Relaxed structures: In6PAs3Sb2

In In6PAs3Sb2, one In atom in 12 (site 2 of 6) was replaced by Cd or Sn. All runs used one cell of 24 atoms, in which the atoms and the lattice relaxed.

In6PAs3Sb2 (Cm), relaxed in PBEsol:
{"group": "Cm", "cell": {"a": 5.868, "b": 5.77, "c": 17.207, "beta": 90.15}, "sites": [["As", "2a", 0.0606, 0.5, 0.7617], ["As", "2a", 0.4331, 0.5, 0.9375], ["As", "2a", 0.4474, 0, 0.2393], ["In", "2a", 0.0529, 0, 0.7636], ["In", "2a", 0.0585, 0.5, 0.3942], ["In", "2a", 0.0626, 0.5, 0.0833], ["In", "2a", 0.4207, 0, 0.9154], ["In", "2a", 0.4444, 0, 0.6059], ["In", "2a", 0.4544, 0.5, 0.2312], ["P", "2a", 0.0636, 0, 0.0686], ["Sb", "2a", 0.0576, 0, 0.419], ["Sb", "2a", 0.4442, 0.5, 0.5803]]}

In6PAs3Sb2 (Cm), relaxed in r2SCAN:
{"group": "Cm", "cell": {"a": 5.877, "b": 5.826, "c": 17.625, "beta": 90.61}, "sites": [["As", "2a", 0.0402, 0.5, 0.7613], ["As", "2a", 0.454, 0.5, 0.9372], ["As", "2a", 0.4684, 0, 0.2393], ["In", "2a", 0.0255, 0.5, 0.3941], ["In", "2a", 0.0319, 0.5, 0.0841], ["In", "2a", 0.0371, 0, 0.7638], ["In", "2a", 0.4524, 0, 0.9153], ["In", "2a", 0.4701, 0.5, 0.2308], ["In", "2a", 0.4724, 0, 0.6056], ["P", "2a", 0.051, 0, 0.0685], ["Sb", "2a", 0.0257, 0, 0.4198], ["Sb", "2a", 0.4712, 0.5, 0.5801]]}

Cd substituting for In (site 2 of 6) in In6PAs3Sb2 (Cm), 1 in 12, relaxed in PBEsol:
24
Lattice="0 5.7398 0 -5.862 0 0.007 -2.9551 2.8699 17.195" pbc="T T T"
As -3.357 2.87 1.098
As -0.427 5.74 1.066
In -0.476 2.87 1.404
In -3.419 5.74 1.459
As -5.513 2.87 4.076
In -2.619 2.87 4.053
In -5.556 5.74 4.07
As -2.571 5.74 4.094
In -6.187 2.87 6.757
In -3.264 5.74 6.771
Sb -3.259 2.87 7.232
Sb -6.196 5.74 7.231
Sb -2.535 2.87 9.986
Sb -5.396 5.74 9.974
In -5.458 2.87 10.471
In -2.44 5.74 10.536
As -6.276 2.87 13.09
As -3.397 5.74 13.093
In -3.291 2.87 13.238
Cd -6.228 5.74 13.209
In -8.384 5.74 15.707
In -5.541 2.87 15.751
P -8.461 2.87 16.022
P -5.553 5.74 16.036

Sn substituting for In (site 2 of 6) in In6PAs3Sb2 (Cm), 1 in 12, relaxed in PBEsol:
24
Lattice="0 5.7645 0 -5.7977 0 -0.005 -2.8802 2.8822 17.5645" pbc="T T T"
As -2.986 2.882 1.171
As -5.925 5.764 1.166
In -5.914 2.882 1.534
In -3.062 5.764 1.547
In -2.564 2.882 4.093
As -5.427 2.882 4.247
In -5.475 5.764 4.307
As -2.544 5.764 4.253
In -6.23 2.882 6.893
In -3.211 5.764 6.938
Sb -3.324 2.882 7.286
Sb -6.123 5.764 7.41
Sb -2.695 2.882 10.074
Sb -5.612 5.764 10.294
In -5.587 2.882 10.616
In -2.709 5.764 10.595
As -5.91 2.882 13.329
As -2.992 5.764 13.318
In -3.001 2.882 13.391
Sn -5.873 5.764 13.448
In -5.669 2.882 16.095
In -2.768 5.764 16.09
P -5.715 5.764 16.242
P -2.821 2.882 16.377
